Relaxed structures: FePt2Ni

In FePt2Ni, one Ni atom in 8 was replaced by Cu, Ga or Pd. All runs used one cell of 32 atoms, in which the atoms and the lattice relaxed.

FePt2Ni (P4/mmm), spin-polarized, not the ground state, relaxed in LDA:
{"group": "P4/mmm", "cell": {"a": 3.781, "c": 3.592}, "sites": [["Fe", "1a", 0, 0, 0], ["Ni", "1c", 0.5, 0.5, 0], ["Pt", "2e", 0, 0.5, 0.5]]}

Cu substituting for Ni in FePt2Ni (P4/mmm), 1 in 8, spin-polarized, not the ground state, relaxed in LDA:
{"group": "I4/mmm", "cell": {"a": 7.577, "c": 14.351}, "sites": [["Cu", "2b", 0, 0, 0.5], ["Fe", "8f", 0.25, 0.25, 0.25], ["Fe", "8h", 0.2481, 0.2481, 0], ["Ni", "2a", 0, 0, 0], ["Ni", "4c", 0, 0.5, 0], ["Ni", "4d", 0, 0.5, 0.25], ["Ni", "4e", 0, 0, 0.2504], ["Pt", "16n", 0, 0.2499, 0.1252], ["Pt", "16n", 0, 0.251, 0.3746]]}

Ga substituting for Ni in FePt2Ni (P4/mmm), 1 in 8, spin-polarized, not the ground state, relaxed in LDA:
{"group": "I4/mmm", "cell": {"a": 7.6, "c": 14.335}, "sites": [["Fe", "8f", 0.25, 0.25, 0.25], ["Fe", "8h", 0.2422, 0.2422, 0], ["Ga", "2b", 0, 0, 0.5], ["Ni", "2a", 0, 0, 0], ["Ni", "4c", 0, 0.5, 0], ["Ni", "4d", 0, 0.5, 0.25], ["Ni", "4e", 0, 0, 0.2509], ["Pt", "16n", 0, 0.25, 0.1262], ["Pt", "16n", 0, 0.2519, 0.3755]]}

Pd substituting for Ni in FePt2Ni (P4/mmm), 1 in 8, spin-polarized, not the ground state, relaxed in LDA:
{"group": "I4/mmm", "cell": {"a": 7.574, "c": 14.473}, "sites": [["Fe", "8f", 0.25, 0.25, 0.25], ["Fe", "8h", 0.2482, 0.2482, 0], ["Ni", "2a", 0, 0, 0], ["Ni", "4c", 0, 0.5, 0], ["Ni", "4d", 0, 0.5, 0.25], ["Ni", "4e", 0, 0, 0.2494], ["Pd", "2b", 0, 0, 0.5], ["Pt", "16n", 0, 0.2496, 0.1247], ["Pt", "16n", 0, 0.2528, 0.372]]}
